Orthorhombic VMnCoCu from first principles

VMnCoCu was derived from VMnCoNi (Pmmm) by replacing Ni by Cu.

Method
We optimised the atoms and lattice with plane-wave PBEsol in VASP, keeping the symmetry.

Computing times, on virtual CPUs of a shared AMD EPYC server
Method | k-points | One run
PBEsol (VASP) | 11×11×11 | not given
mBEEF (VASP) | 11×11×11 | not given
r2SCAN (our DFT code) | 11×11×11 | 53 s on 1 CPU
PBEsol+DMFT (w2dynamics) | 16×14×14 | not given
One run is the wall time to compute the 4-atom cell from scratch, at fixed geometry with those k-points, plus any analysis of its bands, orbitals and charges, which differs between methods. DMFT's k-points and times are for primitive cells, which can have fewer atoms, and one run covers its bands and all the iterations of its loop.

Structure
The crystal is orthorhombic (Pmmm). Its primitive cell in JSON:
{"lattice_angstrom": [[3.3746, 0.0, 0.0], [0.0, 3.69, 0.0], [0.0, 0.0, 3.6008]], "species": ["V", "Mn", "Co", "Cu"], "fractional": [[0.0, 0.0, 0.0], [0.5, 0.0, 0.5], [0.5, 0.5, 0.0], [0.0, 0.5, 0.5]]}

Stability
At 0 K, PBEsol in our DFT code finds no imaginary vibration at the zone centre.

Properties
Method
PBEsol

Bulk VMnCoCu was computed with parallel spins. At its relaxed geometry under PBEsol, one antiparallel start ends about 55 meV per magnetic atom higher, and no other order was tried. The hybrid HSE06 in our DFT code has no result, as its electronic state failed the program's own checks. The machine-learned potential SevenNet-0 has no result, as it relaxes the crystal to another structure. Dynamical mean-field theory (PBEsol+DMFT in w2dynamics; U = 7.3 eV and J = 0.88 eV on Co d; U = 9.4 eV and J = 0.98 eV on Cu d; U = 6 eV and J = 0.76 eV on Mn d; U = 4.9 eV and J = 0.64 eV on V d) describes the paramagnet at 600 K. Such results depend on U and J. The paramagnet is a metal whose quasiparticles are damped, so its mass enhancement is rough. It has a mass enhancement of 2.5 and unscreened d moments of up to 1.4 μB.